Relaxed structures: ScTiC2

The amount of Hf in ScTiC2 was varied, by putting it in place of one Sc atom in cells of 28 and 16 atoms. In each cell the atoms and the lattice relaxed.

Hf substituting for Sc in ScTiC2 (R-3m), 14.3% Hf, relaxed in PBEsol (VASP):
{"group": "R-3", "cell": {"a": 8.301, "c": 15.551}, "sites": [["C", "6c", 0, 0, 0.2566], ["C", "18f", 0.0472, 0.236, 0.4112], ["C", "18f", 0.0483, 0.2384, 0.9237], ["Hf", "3b", 0, 0, 0.5], ["Sc", "18f", 0.0471, 0.2371, 0.1668], ["Ti", "3a", 0, 0, 0], ["Ti", "18f", 0.0475, 0.2385, 0.6669]]}

Hf substituting for Sc in ScTiC2 (R-3m), 25% Hf, relaxed in PBEsol (VASP):
{"group": "R-3m", "cell": {"a": 6.283, "c": 15.51}, "sites": [["C", "6c", 0, 0, 0.2432], ["C", "18h", 0.002, 0.501, 0.7556], ["Hf", "3a", 0, 0, 0], ["Sc", "9e", 0, 0.5, 0], ["Ti", "3b", 0, 0, 0.5], ["Ti", "9d", 0, 0.5, 0.5]]}
